Tetragonal Hf2Zr2TiN5 from first principles

The starting structure is that of HfN (Fm-3m), with 1/5 of the Hf replaced by Ti and 2/5 of the Hf replaced by Zr in one ordered arrangement.

VASP relaxed the cell in LDA, with PBE PAW potentials (N, Ti_sv, Zr_sv, Hf_pv), a 520 eV cutoff, Gaussian smearing of 0.1 eV. A copy was also relaxed with the machine-learned potential PET-OMAD-S.

Computing times, on virtual CPUs of a shared server
Method | k-points | One run
LDA (VASP) | 9×9×9 | 3.6 min on 4 CPUs
PET-OMAD-S | n/a | under 1 s on 1 CPU
One run is the wall time to compute the 10-atom cell from scratch, at fixed geometry with those k-points, plus any analysis of its bands, orbitals and charges, which differs between methods.

The density of states is a broadened average over interpolated bands, and can be 20% or more from the value at the Fermi level itself. The k-mesh alone can make changes of about 3% in the density of states, so its trend here is hardly resolved.

Formation energy (eV/atom): LDA gives −2.171, PET-OMAD-S gives −1.933
Volume per atom (Å³): LDA gives 11.00, PET-OMAD-S gives 11.19
Bulk modulus (GPa): PET-OMAD-S gives 247
Density of states at E_F (states/eV per atom): LDA gives 0.36

It has no band gap in LDA, and the states at the Fermi level are mainly Ti d, Zr d and Hf d.

At 0 K, PET-OMAD-S finds no imaginary vibration in a supercell of 40 atoms.

Tetragonal, I4mm (No. 107), with a = 3.147 Å, c = 22.213 Å
N 2a (0, 0, 0.0964), 2a (0, 0, 0.7002), 2a (0, 0, 0.3024), 2a (0, 0, 0.9020), 2a (0, 0, 0.4990)
Ti 2a (0, 0, 0.9999)
Zr 2a (0, 0, 0.5964), 2a (0, 0, 0.1995)
Hf 2a (0, 0, 0.8004), 2a (0, 0, 0.4037)